Relaxed structures: TiCl3

One point defect at a time was put into TiCl3: Ti vacancy; C interstitial. The perfect cell has 24 atoms. Its lattice was held, and the atoms relaxed.

TiCl3 (P63/mcm), spin-polarized, relaxed in PBE+D3(BJ) (VASP):
{"group": "P6_3/mcm", "cell": {"a": 6.204, "c": 5.64}, "sites": [["Cl", "6g", 0, 0.3134, 0.25], ["Ti", "2b", 0, 0, 0]]}

A neutral Ti vacancy in TiCl3 (P63/mcm), 24-atom cell, spin-polarized, relaxed in PBE+D3(BJ) (VASP):
{"group": "R-3m", "cell": {"a": 10.746, "c": 16.92}, "sites": [["Cl", "18h", 0.1002, 0.2004, 0.2507], ["Cl", "18h", 0.1041, 0.2083, 0.5826], ["Cl", "18h", 0.1053, 0.2105, 0.9131], ["Ti", "3b", 0, 0, 0.5], ["Ti", "6c", 0, 0, 0.1452], ["Ti", "6c", 0, 0, 0.3354]]}

A neutral C interstitial in TiCl3 (P63/mcm), 24-atom cell, spin-polarized, relaxed in PBE+D3(BJ) (VASP):
25
Lattice="6.2044 0 5.6401 -3.1022 5.3732 5.6401 -3.1022 -5.3732 5.6401" pbc="T T T"
Ti -0.033 0.021 2.716
Cl 0.95 -1.742 4.081
Cl -1.911 -0.081 4.223
Cl 1.072 1.546 4.222
Cl -1.496 3.132 4.463
Ti 0.043 -0.118 5.565
Cl -0.934 -1.748 7.012
Cl 1.956 -0.115 7.005
Cl -0.916 1.578 6.981
Ti 0.015 -0.037 8.435
Cl -1.981 0.041 9.721
Cl 1.018 1.699 9.719
Cl 0.96 -5.015 9.862
Cl 3.741 -3.3 9.861
Cl 0.902 -1.657 9.902
Ti 2.962 -5.158 11.199
Ti -0.074 0.125 11.155
Cl -1.052 1.843 12.401
Cl 2.119 3.765 12.545
Cl -1.083 -1.462 12.637
Cl -4.345 0.118 12.554
Cl 1.793 0.172 12.648
Cl 2.021 -3.604 12.836
Ti -0.15 0.228 14.17
C 0.628 -0.98 15.329
